Computed properties of FeRuNi2 (Fm-3m)

This crystal was derived from FeCoNi2 (Fm-3m; itself made from Ni3Fe by substitution) by replacing Co by Ru.

Method
PBE: plane-wave DFT (Quantum ESPRESSO), gave the structure
MACE-MPA-0: machine-learned potential, relaxed for itself

Computing times, on virtual CPUs of a shared server
Method | k-points | One run
PBE (Quantum ESPRESSO) | 12×12×12 | 1.7 min on 4 CPUs
MACE-MPA-0 | n/a | under 1 s on 1 CPU
One run is the wall time to compute the 4-atom cell from scratch, at fixed geometry with those k-points, plus any analysis of its bands, orbitals and charges, which differs between methods.

A machine-learned potential finds that this structure, once disturbed, distorts and gains at least 202 meV per atom. Bulk FeRuNi2 was computed with parallel spins. At its relaxed geometry under PBE, one antiparallel start ends about 20 meV per magnetic atom lower, so the moment, gap and stability given are not the ground state's.

Structure
data_FeRuNi2
_symmetry_space_group_name_H-M 'Fm-3m'
_symmetry_Int_Tables_number 225
_cell_length_a 5.78
_cell_length_b 5.78
_cell_length_c 5.78
_cell_angle_alpha 90
_cell_angle_beta 90
_cell_angle_gamma 90
loop_
_atom_site_label
_atom_site_fract_x
_atom_site_fract_y
_atom_site_fract_z
Fe1 0 0 0
Ru1 0 0 0.5
Ni1 0.25 0.25 0.25

Stability
At 0 K, MACE-MPA-0 finds it unstable against strain. In PBE it is unstable against its elements.

Properties
Property | Method and value
Formation energy (eV/atom) | MACE-MPA-0 gives 0.228
Volume per atom (Å³) | MACE-MPA-0 gives 12.36